Relaxed structures: KCN

Films of KCN with (010) faces were cut to different thicknesses. Each has the bulk's composition, and bare surfaces. The in-plane lattice was held at the bulk's, and all atoms relaxed.

KCN (Cc), relaxed in PBEsol:
{"group": "Cc", "cell": {"a": 7.345, "b": 4.37, "c": 8.838, "beta": 108.4}, "sites": [["C", "4a", 0.2381, 0.2993, 0.6995], ["K", "4a", 0.4987, 0.2938, 0.4952], ["N", "4a", 0.2678, 0.1876, 0.8259]]}

The (010) surface of KCN (Cc), 4.4 Å film, relaxed in PBEsol:
12
Lattice="8.8553 -0.0011 0 -2.3112 6.9705 0 0 0 15.7099" pbc="T T F"
C 5.614 1.982 6.68
C 0.016 5.45 6.692
N 6.674 1.522 6.889
N 1.091 5.004 6.853
K 0.019 0.021 7.196
K 3.291 3.508 7.163
K 4.446 0.02 8.514
K -1.137 3.508 8.547
N 2.247 1.522 8.821
N 5.518 5.004 8.857
C 1.186 1.982 9.03
C 4.444 5.45 9.018

The (010) surface of KCN (Cc), 6.5 Å film, relaxed in PBEsol:
18
Lattice="8.8553 -0.0011 0 -2.3112 6.9705 0 0 0 17.8911" pbc="T T F"
K 6.499 6.962 6.574
N 6.681 1.604 6.797
C 0.111 5.555 6.767
C 5.543 1.868 6.92
K 3.225 3.457 7.179
N 1.126 5.122 7.171
N 5.445 5.302 8.511
C 1.303 1.584 8.626
K -1.124 3.487 8.749
K 4.459 0.001 9.142
C 4.575 5.069 9.265
N 2.173 1.818 9.38
N 6.709 1.636 10.72
K 6.497 6.942 10.712
C -0.04 5.354 10.971
C 5.694 2.069 11.124
N 1.098 5.09 11.094
K 3.227 3.478 11.317

The (010) surface of KCN (Cc), 8.7 Å film, relaxed in PBEsol:
24
Lattice="8.8553 -0.0011 0 -2.3112 6.9705 0 0 0 20.0723" pbc="T T F"
C 0.099 5.577 6.696
K 8.804 0.004 6.755
N 6.649 1.578 6.765
C 5.514 1.853 6.882
N 1.091 5.078 7.081
K 3.225 3.467 7.196
K -1.117 3.488 8.613
N 5.535 5.282 8.699
C 1.291 1.621 8.79
K 2.084 6.952 9.006
C 4.483 5.173 9.212
N 2.295 1.869 9.347
N 6.723 1.868 10.725
C 0.055 5.174 10.86
K 6.512 6.951 11.066
C 5.718 1.62 11.283
N 1.107 5.283 11.374
K 3.31 3.487 11.459
K 7.652 3.467 12.877
N 5.519 5.077 12.991
C 1.086 1.854 13.19
K 4.377 0.004 13.317
N 2.222 1.579 13.307
C 4.526 5.576 13.376

The (010) surface of KCN (Cc), 10.9 Å film, relaxed in PBEsol:
30
Lattice="8.8553 -0.0011 0 -2.3112 6.9705 0 0 0 22.2535" pbc="T T F"
C 0.084 5.575 6.72
K 6.471 6.965 6.673
N 6.646 1.594 6.82
C 5.509 1.87 6.921
N 1.071 5.092 7.138
K 3.194 3.462 7.152
N 5.527 5.301 8.648
C 1.281 1.602 8.689
K -1.118 3.491 8.712
K 2.094 6.957 9.068
C 4.49 5.128 9.173
N 2.251 1.848 9.305
N 6.761 1.88 10.858
K 6.537 6.951 10.898
C 0.104 5.167 10.96
C 5.687 1.681 11.293
K 3.265 3.466 11.356
N 1.178 5.365 11.396
N 5.523 5.332 12.948
C 1.218 1.643 13.081
K 7.677 3.471 13.186
K 4.465 0.005 13.541
N 2.255 1.816 13.605
C 4.553 5.087 13.565
N 6.654 1.606 15.115
K 6.466 6.947 15.101
C -0.074 5.356 15.333
N 1.063 5.079 15.433
C 5.667 2.089 15.534
K 3.199 3.48 15.58
